La2Au2S5O (P1)

This crystal was derived from LaAuO3 (P21/m) by replacing 83.3% of the O by S in an ordered pattern.

We optimised the atoms and lattice with plane-wave r2SCAN. We then ran the hybrid HSE06 on the result. For comparison we relaxed it with PBEsol.

Computing times, on virtual CPUs of a shared AMD EPYC server
Method | k-points | One run
r2SCAN | 7×4×4 | 2.2 min on 1 CPU
PBEsol | 7×4×4 | 84 s on 1 CPU
HSE06 | 4×2×2 | 98 s on 1 CPU
One run is the wall time to compute the 10-atom cell from scratch, at fixed geometry with those k-points, plus any analysis of its bands, orbitals and charges, which differs between methods.

The formation energy's elemental references include the S8 molecule.

The crystal is triclinic (P1). Its primitive cell in extended XYZ format, in Å:
10
Lattice="4.3033 0.1081 -0.1426 0.1786 7.4796 -0.0363 -2.1196 -0.0924 7.1639" pbc="T T T"
S 2.957 5.775 -0.023
S -0.605 1.762 7.031
S 2.35 7.472 4.906
S 2.438 3.905 4.601
S -0.08 3.51 2.23
O 0.001 0.14 2.37
La 0.229 5.745 4.004
La 2.156 1.637 2.65
Au 2.269 3.773 6.947
Au 0.006 0.017 0.228

Band gap (eV): r2SCAN gives 1.03, HSE06 gives 1.63, PBEsol gives 0.74
Formation energy (eV/atom): r2SCAN gives −1.377, PBEsol gives −1.226
Volume per atom (Å³): r2SCAN gives 22.82, PBEsol gives 21.94
Bulk modulus (GPa): PBEsol gives 63
Harmonic-mean electron mass (m_e): r2SCAN gives 0.710, PBEsol gives 0.518
Harmonic-mean hole mass (m_e): r2SCAN gives 1.57, PBEsol gives 1.49

In r2SCAN the gap is indirect; the valence edge is mainly S p; the conduction edge is mainly S p and Au d.

At 0 K, r2SCAN finds no imaginary vibration at the zone centre. Its r2SCAN energy of mixing from LaAuO3 and LaAuS3 in the P21/m structure is +37 meV/atom.